Relaxed structures: SrCd

In SrCd, every Cd atom was replaced by Hg or Tl. Each began in the structure of SrCd, and the atoms and the lattice relaxed within its symmetry.

SrCd (Pm-3m), relaxed in PBE (VASP):
{"group": "Pm-3m", "cell": {"a": 4.065}, "sites": [["Cd", "1a", 0, 0, 0], ["Sr", "1b", 0.5, 0.5, 0.5]]}

SrCd (Pm-3m), relaxed in PW91 (GPAW):
{"group": "Pm-3m", "cell": {"a": 4.054}, "sites": [["Cd", "1a", 0, 0, 0], ["Sr", "1b", 0.5, 0.5, 0.5]]}

SrCd (Pm-3m), relaxed in vdW-DF-cx (SIESTA):
{"group": "Pm-3m", "cell": {"a": 3.959}, "sites": [["Cd", "1a", 0, 0, 0], ["Sr", "1b", 0.5, 0.5, 0.5]]}

SrHg (Pm-3m), relaxed in PBE (VASP):
{"group": "Pm-3m", "cell": {"a": 4.014}, "sites": [["Hg", "1a", 0, 0, 0], ["Sr", "1b", 0.5, 0.5, 0.5]]}

SrHg (Pm-3m), relaxed in PW91 (GPAW):
{"group": "Pm-3m", "cell": {"a": 4.012}, "sites": [["Hg", "1a", 0, 0, 0], ["Sr", "1b", 0.5, 0.5, 0.5]]}

SrTl (Pm-3m), relaxed in PW91 (GPAW):
{"group": "Pm-3m", "cell": {"a": 4.102}, "sites": [["Sr", "1b", 0.5, 0.5, 0.5], ["Tl", "1a", 0, 0, 0]]}

SrTl (Pm-3m), relaxed in vdW-DF-cx (SIESTA):
{"group": "Pm-3m", "cell": {"a": 4.037}, "sites": [["Sr", "1b", 0.5, 0.5, 0.5], ["Tl", "1a", 0, 0, 0]]}

SrTl (Pm-3m), held on the lattice of SrCd, relaxed in PBE (VASP):
{"group": "Pm-3m", "cell": {"a": 4.065}, "sites": [["Sr", "1b", 0.5, 0.5, 0.5], ["Tl", "1a", 0, 0, 0]]}

SrTl (Pm-3m), held on the lattice of SrCd, relaxed in PW91 (GPAW):
{"group": "Pm-3m", "cell": {"a": 4.054}, "sites": [["Sr", "1b", 0.5, 0.5, 0.5], ["Tl", "1a", 0, 0, 0]]}

SrTl (Pm-3m), held on the lattice of SrCd, relaxed in r2SCAN (GPAW):
{"group": "Pm-3m", "cell": {"a": 4.035}, "sites": [["Sr", "1b", 0.5, 0.5, 0.5], ["Tl", "1a", 0, 0, 0]]}
